Relaxed structures: CaLa2Ni2

Films of CaLa2Ni2 were cut with (100) or (110) faces. Each has the bulk's composition, and bare surfaces. Indices refer to the conventional cell of the ordered crystal (Cmmm). The in-plane lattice was held at the bulk's, and all atoms relaxed.

CaLa2Ni2 (Cmmm), relaxed in PBEsol:
{"group": "Cmmm", "cell": {"a": 4.15, "b": 16.113, "c": 3.8}, "sites": [["Ca", "2a", 0, 0, 0], ["La", "4j", 0, 0.3402, 0.5], ["Ni", "4i", 0, 0.1985, 0]]}

CaLa2Ni2 (Cmmm), relaxed in r2SCAN+rVV10:
{"group": "Cmmm", "cell": {"a": 4.171, "b": 16.443, "c": 3.82}, "sites": [["Ca", "2a", 0, 0, 0], ["La", "4j", 0, 0.3399, 0.5], ["Ni", "4i", 0, 0.1988, 0]]}

The (100) surface of CaLa2Ni2 (Cmmm), 8.3 Å film, relaxed in r2SCAN:
20
Lattice="16.5729 0 0 0 3.8421 0 0 0 19.2291" pbc="T T F"
La 4.148 1.921 6.178
La 12.425 1.921 6.178
Ca 0 0 7.131
Ca 8.286 0 7.139
Ni 2.96 0 7.696
Ni 5.327 0 7.703
Ni 11.246 0 7.703
Ni 13.613 0 7.696
La 2.359 1.921 9.611
La 5.927 1.921 9.618
La 10.645 1.921 9.618
La 14.214 1.921 9.611
Ni 2.96 0 11.526
Ni 5.326 0 11.533
Ni 11.247 0 11.533
Ni 13.613 0 11.526
Ca 0 0 12.09
Ca 8.286 0 12.098
La 4.139 1.921 13.051
La 12.434 1.921 13.051

The (100) surface of CaLa2Ni2 (Cmmm), 8.3 Å film, relaxed in PBEsol:
20
Lattice="16.1142 0 0 0 3.8 0 0 0 19.2291" pbc="T T F"
La 4.027 1.9 6.218
La 12.087 1.9 6.218
Ca 0 0 7.07
Ca 8.057 0 7.068
Ni 2.847 0 7.734
Ni 5.209 0 7.732
Ni 10.905 0 7.732
Ni 13.267 0 7.734
La 2.253 1.9 9.616
La 5.804 1.9 9.613
La 10.31 1.9 9.613
La 13.861 1.9 9.616
Ni 2.848 0 11.497
Ni 5.21 0 11.495
Ni 10.905 0 11.495
Ni 13.266 0 11.497
Ca 0 0 12.161
Ca 8.057 0 12.159
La 4.03 1.9 13.012
La 12.084 1.9 13.012

The (100) surface of CaLa2Ni2 (Cmmm), 8.3 Å film, relaxed in r2SCAN+rVV10:
20
Lattice="16.4413 0 0 0 3.8201 0 0 0 19.2291" pbc="T T F"
La 4.11 1.91 6.178
La 12.331 1.91 6.178
Ca 0 0 7.107
Ca 8.221 0 7.106
Ni 2.932 0 7.712
Ni 5.289 0 7.712
Ni 11.152 0 7.712
Ni 13.51 0 7.712
La 2.33 1.91 9.615
La 5.89 1.91 9.614
La 10.551 1.91 9.614
La 14.111 1.91 9.615
Ni 2.932 0 11.517
Ni 5.289 0 11.517
Ni 11.152 0 11.517
Ni 13.51 0 11.517
Ca 0 0 12.123
Ca 8.221 0 12.123
La 4.111 1.91 13.051
La 12.331 1.91 13.051

The (110) surface of CaLa2Ni2 (Cmmm), 12.1 Å film, relaxed in r2SCAN:
15
Lattice="3.8421 0 0 0 8.5474 0 0 0 23.7796" pbc="T T F"
La 1.921 6.033 6.535
Ni 0 4.238 7.447
Ca 0 1.126 7.661
Ni 0 6.494 8.491
La 1.921 4.111 9.449
La 1.921 7.603 10.386
Ni 0 5.386 11.144
Ca 0 2.125 11.89
Ni 0 7.411 12.636
La 1.921 5.194 13.394
La 1.921 0.139 14.33
Ni 0 6.304 15.289
Ca 0 3.124 16.118
Ni 0 0.013 16.333
La 1.921 6.764 17.245

The (110) surface of CaLa2Ni2 (Cmmm), 12.1 Å film, relaxed in PBEsol:
15
Lattice="3.8 0 0 0 8.3199 0 0 0 23.7796" pbc="T T F"
La 1.9 5.864 6.609
Ni 0 4.049 7.457
Ca 0 1.023 7.679
Ni 0 6.27 8.572
La 1.9 3.927 9.459
La 1.9 7.394 10.419
Ni 0 5.232 11.121
Ca 0 2.069 11.89
Ni 0 7.225 12.659
La 1.9 5.063 13.361
La 1.9 0.21 14.321
Ni 0 6.187 15.208
Ca 0 3.114 16.1
Ni 0 0.088 16.322
La 1.9 6.593 17.17

The (110) surface of CaLa2Ni2 (Cmmm), 12.1 Å film, relaxed in r2SCAN+rVV10:
15
Lattice="3.8201 0 0 0 8.4811 0 0 0 23.7796" pbc="T T F"
La 1.91 5.964 6.535
Ni 0 4.185 7.459
Ca 0 1.102 7.654
Ni 0 6.442 8.5
La 1.91 4.072 9.461
La 1.91 7.541 10.389
Ni 0 5.309 11.17
Ca 0 2.109 11.89
Ni 0 7.39 12.609
La 1.91 5.157 13.391
La 1.91 0.145 14.319
Ni 0 6.256 15.28
Ca 0 3.116 16.126
Ni 0 0.032 16.321
La 1.91 6.734 17.244
